Relaxed structures: Fe7Al4Ge6

In Fe7Al4Ge6, one Al atom in 8 was replaced by Si, Sn or Hg. All runs used one cell of 34 atoms, in which the atoms and the lattice relaxed.

Fe7Al4Ge6 (Im-3m), spin-polarized, relaxed in PBEsol:
{"group": "Im-3m", "cell": {"a": 7.626}, "sites": [["Al", "8c", 0.25, 0.25, 0.25], ["Fe", "2a", 0, 0, 0], ["Fe", "12d", 0, 0.25, 0.5], ["Ge", "12e", 0, 0, 0.303]]}

Si substituting for Al in Fe7Al4Ge6 (Im-3m), 1 in 8, spin-polarized, relaxed in PBEsol:
{"group": "R-3m", "cell": {"a": 10.731, "c": 13.283}, "sites": [["Al", "3b", 0, 0, 0.5], ["Al", "9d", 0, 0.5, 0.5], ["Al", "9e", 0, 0.5, 0], ["Fe", "6c", 0, 0, 0.2524], ["Fe", "18f", 0, 0.2426, 0], ["Fe", "18g", 0, 0.252, 0.5], ["Ge", "18h", 0.101, 0.2019, 0.1527], ["Ge", "18h", 0.1022, 0.2043, 0.6473], ["Si", "3a", 0, 0, 0]]}

Sn substituting for Al in Fe7Al4Ge6 (Im-3m), 1 in 8, spin-polarized, relaxed in PBEsol:
{"group": "R-3m", "cell": {"a": 10.833, "c": 13.27}, "sites": [["Al", "3b", 0, 0, 0.5], ["Al", "9d", 0, 0.5, 0.5], ["Al", "9e", 0, 0.5, 0], ["Fe", "6c", 0, 0, 0.2481], ["Fe", "18f", 0, 0.2523, 0], ["Fe", "18g", 0, 0.2479, 0.5], ["Ge", "18h", 0.1007, 0.2014, 0.6495], ["Ge", "18h", 0.1041, 0.2082, 0.1527], ["Sn", "3a", 0, 0, 0]]}

Hg substituting for Al in Fe7Al4Ge6 (Im-3m), 1 in 8, spin-polarized, relaxed in PBEsol:
{"group": "R-3m", "cell": {"a": 10.838, "c": 13.278}, "sites": [["Al", "3b", 0, 0, 0.5], ["Al", "9d", 0, 0.5, 0.5], ["Al", "9e", 0, 0.5, 0], ["Fe", "6c", 0, 0, 0.2516], ["Fe", "18f", 0, 0.2541, 0], ["Fe", "18g", 0, 0.249, 0.5], ["Ge", "18h", 0.1006, 0.2012, 0.6489], ["Ge", "18h", 0.1019, 0.2039, 0.1506], ["Hg", "3a", 0, 0, 0]]}
